Ba2TaGeO6 (P4/mmm)

Ba2TaGeO6 was derived from BaSnO3 (Pm-3m) by making a 1 + 1 superlattice of Sn and Pb (001) planes, then replacing Pb by Ta, then replacing Sn by Ge.

We optimised the atoms and lattice with plane-wave r2SCAN in our DFT code, keeping the symmetry. For comparison we relaxed it with the hybrid HSE06 (our DFT code), the machine-learned potential MACE-MPA-0 and MS-PBEl (VASP).

Computing times, on virtual CPUs of a shared AMD EPYC server
Method | k-points | One run
r2SCAN (our DFT code) | 8×8×4 | 84 s on 1 CPU
LAK (VASP) | 8×8×4 | not given
MS-PBEl (VASP) | 8×8×4 | not given
HSE06 (our DFT code) | 8×8×4 | 71 s on 4 CPUs
MACE-MPA-0 | n/a | under 1 s on 1 CPU
One run is the wall time to compute the 10-atom cell from scratch, at fixed geometry with those k-points, plus any analysis of its bands, orbitals and charges, which differs between methods.

A machine-learned potential finds that this structure, once disturbed, distorts and gains at least 27 meV per atom. HSE06 tends to make a metal's bands too wide and its moments too large, so a GGA is often nearer to measurement. MS-PBEl is a meta-GGA “made simple”, meant for molecules on metals. The density of states is a broadened average over interpolated bands, and can be 20% or more from the value at the Fermi level itself.

Property | r2SCAN | HSE06 | MACE-MPA-0 | MS-PBEl
Formation energy (eV/atom) | −2.784 | −2.591 | −2.690 | −2.508
Volume per atom (Å³) | 13.64 | 13.59 | 14.37 | 13.96
Bulk modulus (GPa) | 128 | 120 | 115 | n/a
Density of states at E_F (states/eV per atom) | 0.07 | 0.06 | n/a | 0.07
Shear modulus (GPa) | 91 | 89 | 70 | n/a
Debye temperature from elasticity (K) | 476 | 471 | 422 | n/a
Highest phonon at Γ (cm⁻¹) | n/a | 596 | 631 | n/a

It has no band gap in r2SCAN, and the states at the Fermi level are mainly Ta d, O p and Ge s. It has none in HSE06 either.

At 0 K, PBEsol in our DFT code finds it unstable, with imaginary vibration at the zone centre (down to 102i cm⁻¹).

The crystal is tetragonal (P4/mmm). Its primitive cell in POSCAR format:
Ba2TaGeO6
1.0
4.0472 0 0
0 4.0472 0
0 0 8.3293
O Ta Ge Ba
6 1 1 2
Direct
0 0.5 0.25
0 0.5 0.75
0.5 0 0.25
0.5 0 0.75
0.5 0.5 0.0136
0.5 0.5 0.4864
0.5 0.5 0.25
0.5 0.5 0.75
0 0 0.9846
0 0 0.5154